Relaxed structures: ZnAuAg3

In ZnAuAg3, every Au atom was replaced by Cu, Pd or Pt. Each began in the structure of ZnAuAg3, and the atoms and the lattice relaxed within its symmetry.

ZnAuAg3 (Cm), relaxed in r2SCAN:
{"group": "Cm", "cell": {"a": 8.915, "b": 12.491, "c": 6.243, "beta": 133.86}, "sites": [["Ag", "2a", 0.174, 0.5, 0.9936], ["Ag", "2a", 0.362, 0.5, 0.6157], ["Ag", "2a", 0.452, 0, 0.3846], ["Ag", "4b", 0.1555, 0.1654, 0.9918], ["Ag", "4b", 0.3743, 0.1679, 0.6054], ["Ag", "4b", 0.4595, 0.3362, 0.3822], ["Au", "2a", 0.2591, 0, 0.7774], ["Au", "4b", 0.0652, 0.3329, 0.2088], ["Zn", "2a", 0.068, 0, 0.2057], ["Zn", "4b", 0.2634, 0.3284, 0.7907]]}

ZnAuAg3 (Cm), relaxed in PBEsol:
{"group": "Cm", "cell": {"a": 8.813, "b": 12.242, "c": 6.181, "beta": 133.27}, "sites": [["Ag", "2a", 0.1736, 0.5, 0.9919], ["Ag", "2a", 0.3623, 0.5, 0.6155], ["Ag", "2a", 0.4548, 0, 0.3882], ["Ag", "4b", 0.1564, 0.1654, 0.9929], ["Ag", "4b", 0.3715, 0.1683, 0.6027], ["Ag", "4b", 0.4603, 0.3364, 0.3837], ["Au", "2a", 0.2603, 0, 0.7826], ["Au", "4b", 0.065, 0.3338, 0.2052], ["Zn", "2a", 0.0703, 0, 0.2082], ["Zn", "4b", 0.2616, 0.3279, 0.7899]]}

ZnCuAg3 (Cm), relaxed in PBEsol:
{"group": "Cm", "cell": {"a": 8.559, "b": 11.896, "c": 5.992, "beta": 132.21}, "sites": [["Ag", "2a", 0.1721, 0.5, 0.0043], ["Ag", "2a", 0.3714, 0.5, 0.6209], ["Ag", "2a", 0.4646, 0, 0.3872], ["Ag", "4b", 0.1691, 0.1664, 0.0038], ["Ag", "4b", 0.3759, 0.1666, 0.6224], ["Ag", "4b", 0.4671, 0.3336, 0.3885], ["Cu", "2a", 0.0696, 0, 0.2054], ["Cu", "4b", 0.2681, 0.3343, 0.7995], ["Zn", "2a", 0.2574, 0, 0.7813], ["Zn", "4b", 0.0768, 0.331, 0.2188]]}

ZnPdAg3 (Cm), relaxed in PBEsol:
{"group": "Cm", "cell": {"a": 8.653, "b": 12.296, "c": 6.05, "beta": 133.34}, "sites": [["Ag", "2a", 0.1683, 0.5, 0.9953], ["Ag", "2a", 0.3634, 0.5, 0.6152], ["Ag", "2a", 0.4579, 0, 0.3876], ["Ag", "4b", 0.1581, 0.1651, 0.993], ["Ag", "4b", 0.3715, 0.1674, 0.6038], ["Ag", "4b", 0.4577, 0.3365, 0.3793], ["Pd", "2a", 0.26, 0, 0.7831], ["Pd", "4b", 0.0638, 0.3332, 0.2057], ["Zn", "2a", 0.0752, 0, 0.2194], ["Zn", "4b", 0.262, 0.3249, 0.7854]]}

ZnPtAg3 (Cm), relaxed in PBEsol:
{"group": "Cm", "cell": {"a": 8.725, "b": 12.244, "c": 6.172, "beta": 134.41}, "sites": [["Ag", "2a", 0.0323, 0.5, 0.7822], ["Ag", "2a", 0.1302, 0, 0.1994], ["Ag", "2a", 0.3346, 0, 0.0064], ["Ag", "4b", 0.0366, 0.1662, 0.8059], ["Ag", "4b", 0.123, 0.3357, 0.1991], ["Ag", "4b", 0.325, 0.3352, 0.9895], ["Pt", "2a", 0.4291, 0.5, 0.4036], ["Pt", "4b", 0.2272, 0.1676, 0.5868], ["Zn", "2a", 0.2407, 0.5, 0.5914], ["Zn", "4b", 0.4302, 0.1757, 0.4107]]}

ZnCuAg3 (Cm), held on the lattice of ZnAuAg3, relaxed in r2SCAN:
{"group": "Cm", "cell": {"a": 8.916, "b": 12.49, "c": 6.244, "beta": 133.88}, "sites": [["Ag", "2a", 0.1595, 0.5, 0.9976], ["Ag", "2a", 0.3699, 0.5, 0.6153], ["Ag", "2a", 0.4607, 0, 0.377], ["Ag", "4b", 0.1649, 0.1664, 0.9957], ["Ag", "4b", 0.3678, 0.1666, 0.6139], ["Ag", "4b", 0.4559, 0.3338, 0.3744], ["Cu", "2a", 0.2657, 0, 0.7934], ["Cu", "4b", 0.0635, 0.335, 0.2026], ["Zn", "2a", 0.0776, 0, 0.2247], ["Zn", "4b", 0.2567, 0.33, 0.7768]]}

ZnCuAg3 (Cm), held on the lattice of ZnAuAg3, relaxed in PBEsol:
{"group": "Cm", "cell": {"a": 8.813, "b": 12.243, "c": 6.181, "beta": 133.27}, "sites": [["Ag", "2a", 0.1733, 0.5, 0.0039], ["Ag", "2a", 0.3713, 0.5, 0.6208], ["Ag", "2a", 0.4641, 0, 0.3872], ["Ag", "4b", 0.1687, 0.1663, 0.0037], ["Ag", "4b", 0.3766, 0.1663, 0.6232], ["Ag", "4b", 0.4669, 0.3334, 0.3884], ["Cu", "2a", 0.0679, 0, 0.2039], ["Cu", "4b", 0.2692, 0.3349, 0.7998], ["Zn", "2a", 0.2549, 0, 0.7762], ["Zn", "4b", 0.0775, 0.3303, 0.2215]]}
